Relaxed structures: BaZrS3

In BaZrS3, a fraction x of the Zr atoms was replaced by Hf. Every composition used one cell of 20 atoms with 4 of these sites, and the atoms and the lattice relaxed.

Ba4HfZr3S12 (P-1), relaxed in r2SCAN (VASP):
{"group": "P-1", "cell": {"a": 7.028, "b": 7.107, "c": 10.006, "alpha": 89.95, "beta": 89.99, "gamma": 90.0}, "sites": [["Ba", "2i", 0.0094, 0.9553, 0.2492], ["Ba", "2i", 0.4905, 0.4547, 0.2491], ["Hf", "1d", 0.5, 0, 0], ["S", "2i", 0.062, 0.4946, 0.7502], ["S", "2i", 0.2109, 0.2107, 0.4677], ["S", "2i", 0.2153, 0.2122, 0.0322], ["S", "2i", 0.2876, 0.7151, 0.0322], ["S", "2i", 0.2892, 0.7109, 0.4677], ["S", "2i", 0.4383, 0.9948, 0.7516], ["Zr", "1c", 0, 0.5, 0], ["Zr", "1f", 0.5, 0, 0.5], ["Zr", "1g", 0, 0.5, 0.5]]}

Ba4HfZr3S12 (P-1), relaxed in PBEsol (VASP):
{"group": "P-1", "cell": {"a": 6.916, "b": 7.06, "c": 9.897, "alpha": 89.96, "beta": 89.99, "gamma": 89.99}, "sites": [["Ba", "2i", 0.0121, 0.9466, 0.2494], ["Ba", "2i", 0.4879, 0.4461, 0.2493], ["Hf", "1d", 0.5, 0, 0], ["S", "2i", 0.0652, 0.4946, 0.7502], ["S", "2i", 0.2069, 0.2072, 0.4658], ["S", "2i", 0.2105, 0.2083, 0.0341], ["S", "2i", 0.292, 0.7109, 0.034], ["S", "2i", 0.2932, 0.7073, 0.4659], ["S", "2i", 0.4351, 0.9948, 0.7513], ["Zr", "1c", 0, 0.5, 0], ["Zr", "1f", 0.5, 0, 0.5], ["Zr", "1g", 0, 0.5, 0.5]]}

Ba2HfZrS6 (P21/c), relaxed in r2SCAN (VASP):
{"group": "P2_1/c", "cell": {"a": 7.02, "b": 7.086, "c": 12.204, "beta": 125.1}, "sites": [["Ba", "4e", 0.259, 0.5433, 0.7501], ["Hf", "2b", 0.5, 0, 0], ["S", "4e", 0.1907, 0.5047, 0.2514], ["S", "4e", 0.2465, 0.2119, 0.0317], ["S", "4e", 0.3196, 0.7146, 0.0316], ["Zr", "2c", 0, 0, 0.5]]}

Ba2HfZrS6 (P21/c), relaxed in PBEsol (VASP):
{"group": "P2_1/c", "cell": {"a": 6.913, "b": 7.04, "c": 12.057, "beta": 124.97}, "sites": [["Ba", "4e", 0.2617, 0.552, 0.7501], ["Hf", "2b", 0.5, 0, 0], ["S", "4e", 0.187, 0.5048, 0.2511], ["S", "4e", 0.2439, 0.2081, 0.0336], ["S", "4e", 0.3257, 0.7105, 0.0336], ["Zr", "2c", 0, 0, 0.5]]}

Ba4Hf3ZrS12 (P-1), relaxed in r2SCAN (VASP):
{"group": "P-1", "cell": {"a": 7.012, "b": 7.064, "c": 9.965, "alpha": 90.05, "beta": 90.01, "gamma": 90.0}, "sites": [["Ba", "2i", 0.0084, 0.9583, 0.7508], ["Ba", "2i", 0.4917, 0.4588, 0.7509], ["Hf", "1c", 0, 0.5, 0], ["Hf", "1d", 0.5, 0, 0], ["Hf", "1g", 0, 0.5, 0.5], ["S", "2i", 0.0593, 0.4959, 0.2498], ["S", "2i", 0.2114, 0.2141, 0.5309], ["S", "2i", 0.2159, 0.2158, 0.9691], ["S", "2i", 0.284, 0.7156, 0.9691], ["S", "2i", 0.2856, 0.7113, 0.531], ["S", "2i", 0.4405, 0.9959, 0.2484], ["Zr", "1f", 0.5, 0, 0.5]]}

Ba4Hf3ZrS12 (P-1), relaxed in PBEsol (VASP):
{"group": "P-1", "cell": {"a": 6.907, "b": 7.021, "c": 9.865, "alpha": 90.04, "beta": 90.01, "gamma": 90.0}, "sites": [["Ba", "2i", 0.0112, 0.9489, 0.7506], ["Ba", "2i", 0.4888, 0.4494, 0.7507], ["Hf", "1c", 0, 0.5, 0], ["Hf", "1d", 0.5, 0, 0], ["Hf", "1g", 0, 0.5, 0.5], ["S", "2i", 0.0631, 0.4958, 0.2498], ["S", "2i", 0.2073, 0.21, 0.533], ["S", "2i", 0.2109, 0.2111, 0.967], ["S", "2i", 0.289, 0.711, 0.967], ["S", "2i", 0.2902, 0.7075, 0.5331], ["S", "2i", 0.4368, 0.9956, 0.2487], ["Zr", "1f", 0.5, 0, 0.5]]}

BaHfS3 (Pnma), relaxed in r2SCAN (VASP):
{"group": "Pnma", "cell": {"a": 7.046, "b": 9.945, "c": 7.003}, "sites": [["Ba", "4c", 0.0402, 0.25, 0.0081], ["Hf", "4b", 0, 0, 0.5], ["S", "4c", 0.0036, 0.75, 0.4415], ["S", "8d", 0.215, 0.5304, 0.7846]]}

BaHfS3 (Pnma), relaxed in PBEsol (VASP):
{"group": "Pnma", "cell": {"a": 7.003, "b": 9.849, "c": 6.902}, "sites": [["Ba", "4c", 0.0494, 0.25, 0.0108], ["Hf", "4b", 0, 0, 0.5], ["S", "4c", 0.0038, 0.75, 0.4377], ["S", "8d", 0.2107, 0.5326, 0.7894]]}
